Relaxed structures: ZnTl3AsSe4

Biaxial strain was applied to ZnTl3AsSe4 in the (001) plane. Positive strain is tensile. Indices refer to the conventional cell of the ordered crystal (P1). The atoms and the rest of the lattice relaxed, so that the only stress is the imposed one.

ZnTl3AsSe4 (P1), -1% biaxial strain in the (001) plane, relaxed in HSE06 (VASP):
9
Lattice="2.3956 -5.4039 0.0002 7.1798 -0.0118 -0.0224 1.1156 -2.727 6.7336" pbc="T T T"
Zn 7.14 -0.077 0.006
Se 7.33 -4.691 0.804
Tl 3.552 -1.519 1.279
Se 1.012 -1.105 2.001
Se 4.985 -2.645 3.297
Tl 3.528 -4.772 4.049
Se 8.191 -4.09 4.635
Tl 7.134 -6.409 5.431
As 4.602 -6.072 6.097

ZnTl3AsSe4 (P1), -1% biaxial strain in the (001) plane, relaxed in PBEsol (VASP):
9
Lattice="2.3518 -5.3075 0.0031 7.0692 -0.0024 -0.0228 1.0943 -2.6822 6.6666" pbc="T T T"
Zn 7.002 -0.101 0.036
Se 7.229 -4.511 0.867
Tl 3.524 -1.475 1.277
Se 0.946 -1.177 1.994
Se 5.041 -2.635 3.229
Tl 3.441 -4.671 3.997
Se 7.992 -3.923 4.544
Tl 7.028 -6.299 5.346
As 4.499 -6.001 6.043

ZnTl3AsSe4 (P1), -1% biaxial strain in the (001) plane, relaxed in r2SCAN (VASP):
9
Lattice="2.3862 -5.3841 0.0026 7.1623 -0.0071 -0.0281 1.1058 -2.7223 6.7353" pbc="T T T"
Zn 7.111 -0.084 0.014
Se 7.328 -4.641 0.828
Tl 3.554 -1.51 1.273
Se 0.987 -1.126 1.992
Se 5.02 -2.65 3.28
Tl 3.501 -4.752 4.049
Se 8.137 -4.033 4.628
Tl 7.11 -6.388 5.422
As 4.568 -6.08 6.101

ZnTl3AsSe4 (P1), -0.5% biaxial strain in the (001) plane, relaxed in HSE06 (VASP):
9
Lattice="2.4076 -5.4312 0.0008 7.2167 -0.0116 -0.0099 1.1337 -2.7358 6.709" pbc="T T T"
Zn 7.175 -0.074 0.015
Se 7.367 -4.728 0.808
Tl 3.568 -1.527 1.278
Se 1.026 -1.097 1.993
Se 5.006 -2.652 3.293
Tl 3.558 -4.79 4.041
Se 8.25 -4.116 4.629
Tl 7.18 -6.432 5.425
As 4.64 -6.1 6.079

ZnTl3AsSe4 (P1), -0.5% biaxial strain in the (001) plane, relaxed in PBEsol (VASP):
9
Lattice="2.3636 -5.3344 0.0014 7.1055 -0.0021 -0.0114 1.1113 -2.6884 6.6382" pbc="T T T"
Zn 7.037 -0.099 0.042
Se 7.267 -4.547 0.869
Tl 3.54 -1.482 1.274
Se 0.959 -1.17 1.985
Se 5.061 -2.64 3.223
Tl 3.469 -4.687 3.985
Se 8.048 -3.945 4.53
Tl 7.072 -6.319 5.335
As 4.535 -6.026 6.022

ZnTl3AsSe4 (P1), -0.5% biaxial strain in the (001) plane, relaxed in r2SCAN (VASP):
9
Lattice="2.3982 -5.4113 0.0023 7.1991 -0.0068 -0.0161 1.1234 -2.7301 6.7083" pbc="T T T"
Zn 7.148 -0.082 0.022
Se 7.367 -4.677 0.83
Tl 3.57 -1.516 1.271
Se 1.001 -1.121 1.984
Se 5.041 -2.658 3.275
Tl 3.529 -4.77 4.038
Se 8.195 -4.057 4.619
Tl 7.154 -6.411 5.413
As 4.605 -6.107 6.081

ZnTl3AsSe4 (P1), +0.5% biaxial strain in the (001) plane, relaxed in HSE06 (VASP):
9
Lattice="2.4318 -5.4858 -0.0015 7.2892 -0.0117 0.0136 1.167 -2.7506 6.665" pbc="T T T"
Zn 7.244 -0.071 0.031
Se 7.44 -4.799 0.81
Tl 3.6 -1.541 1.272
Se 1.056 -1.081 1.979
Se 5.042 -2.664 3.286
Tl 3.615 -4.826 4.024
Se 8.366 -4.166 4.622
Tl 7.266 -6.479 5.41
As 4.711 -6.153 6.048

ZnTl3AsSe4 (P1), +0.5% biaxial strain in the (001) plane, relaxed in PBEsol (VASP):
9
Lattice="2.3873 -5.388 -0.0022 7.1769 -0.0021 0.011 1.1433 -2.7018 6.5834" pbc="T T T"
Zn 7.107 -0.095 0.051
Se 7.344 -4.619 0.871
Tl 3.57 -1.494 1.269
Se 0.986 -1.155 1.968
Se 5.098 -2.654 3.212
Tl 3.521 -4.722 3.962
Se 8.158 -3.993 4.505
Tl 7.156 -6.362 5.311
As 4.605 -6.076 5.981

ZnTl3AsSe4 (P1), +0.5% biaxial strain in the (001) plane, relaxed in r2SCAN (VASP):
9
Lattice="2.4223 -5.4657 0.0009 7.2714 -0.0069 0.0094 1.1585 -2.7452 6.6563" pbc="T T T"
Zn 7.221 -0.076 0.036
Se 7.444 -4.749 0.836
Tl 3.601 -1.53 1.27
Se 1.026 -1.108 1.967
Se 5.08 -2.672 3.266
Tl 3.584 -4.805 4.018
Se 8.309 -4.106 4.602
Tl 7.244 -6.457 5.397
As 4.678 -6.157 6.043

ZnTl3AsSe4 (P1), +1% biaxial strain in the (001) plane, relaxed in HSE06 (VASP):
9
Lattice="2.4439 -5.5131 -0.0013 7.3255 -0.0117 0.0267 1.1847 -2.7593 6.6435" pbc="T T T"
Zn 7.28 -0.068 0.038
Se 7.478 -4.837 0.812
Tl 3.614 -1.549 1.273
Se 1.069 -1.073 1.971
Se 5.06 -2.671 3.284
Tl 3.644 -4.845 4.017
Se 8.424 -4.194 4.62
Tl 7.311 -6.504 5.407
As 4.748 -6.178 6.033

ZnTl3AsSe4 (P1), +1% biaxial strain in the (001) plane, relaxed in PBEsol (VASP):
9
Lattice="2.3992 -5.4148 -0.0039 7.2126 -0.0021 0.0236 1.1605 -2.7081 6.5575" pbc="T T T"
Zn 7.142 -0.093 0.059
Se 7.382 -4.655 0.872
Tl 3.585 -1.501 1.267
Se 1 -1.147 1.96
Se 5.117 -2.66 3.207
Tl 3.548 -4.739 3.952
Se 8.215 -4.016 4.496
Tl 7.199 -6.384 5.302
As 4.641 -6.101 5.962

ZnTl3AsSe4 (P1), +1% biaxial strain in the (001) plane, relaxed in r2SCAN (VASP):
9
Lattice="2.4344 -5.4929 -0.0002 7.3076 -0.007 0.0222 1.176 -2.7524 6.631" pbc="T T T"
Zn 7.254 -0.076 0.043
Se 7.481 -4.785 0.838
Tl 3.616 -1.538 1.268
Se 1.04 -1.1 1.959
Se 5.1 -2.678 3.262
Tl 3.614 -4.823 4.008
Se 8.366 -4.13 4.594
Tl 7.288 -6.479 5.388
As 4.714 -6.184 6.026

ZnTl3AsSe4 (P1), +1% biaxial strain in the (001) plane, other dimensions held, relaxed in HSE06 (VASP):
9
Lattice="2.4439 -5.5131 -0.0005 7.3255 -0.0117 0.0007 1.1609 -2.7709 6.6871" pbc="T T T"
Zn 7.285 -0.066 0.008
Se 7.482 -4.842 0.791
Tl 3.613 -1.551 1.272
Se 1.068 -1.068 1.974
Se 5.036 -2.675 3.3
Tl 3.627 -4.855 4.038
Se 8.407 -4.209 4.636
Tl 7.288 -6.516 5.432
As 4.726 -6.186 6.064

ZnTl3AsSe4 (P1), +1% biaxial strain in the (001) plane, other dimensions held, relaxed in PBEsol (VASP):
9
Lattice="2.3992 -5.4148 -0.0002 7.2126 -0.0021 -0.0006 1.1383 -2.7225 6.6115" pbc="T T T"
Zn 7.147 -0.089 0.033
Se 7.384 -4.66 0.854
Tl 3.585 -1.504 1.269
Se 0.999 -1.141 1.965
Se 5.093 -2.666 3.229
Tl 3.532 -4.752 3.982
Se 8.199 -4.034 4.526
Tl 7.178 -6.399 5.338
As 4.62 -6.11 6.004

ZnTl3AsSe4 (P1), +1% biaxial strain in the (001) plane, other dimensions held, relaxed in r2SCAN (VASP):
9
Lattice="2.4344 -5.4929 0.0012 7.3076 -0.0069 -0.0047 1.1513 -2.7651 6.6822" pbc="T T T"
Zn 7.26 -0.071 0.009
Se 7.486 -4.79 0.817
Tl 3.615 -1.54 1.27
Se 1.038 -1.093 1.962
Se 5.075 -2.683 3.283
Tl 3.595 -4.835 4.034
Se 8.348 -4.148 4.616
Tl 7.264 -6.493 5.421
As 4.691 -6.191 6.064
